Relaxed structures: Cd2BiPTe6

In Cd2BiPTe6, every P atom was replaced by N or As. Each began in the structure of Cd2BiPTe6, and the atoms and the lattice relaxed within its symmetry.

Cd2BiPTe6 (P31m), unstable to distortion according to a learned potential, relaxed in PBE (Quantum ESPRESSO):
{"group": "P31m", "cell": {"a": 7.189, "c": 7.078}, "sites": [["Bi", "1a", 0, 0, 0.6619], ["Cd", "2b", "1/3", "2/3", 0.0604], ["P", "1a", 0, 0, 0.1003], ["Te", "3c", 0, 0.3023, 0.2859], ["Te", "3c", 0, 0.5806, 0.7531]]}
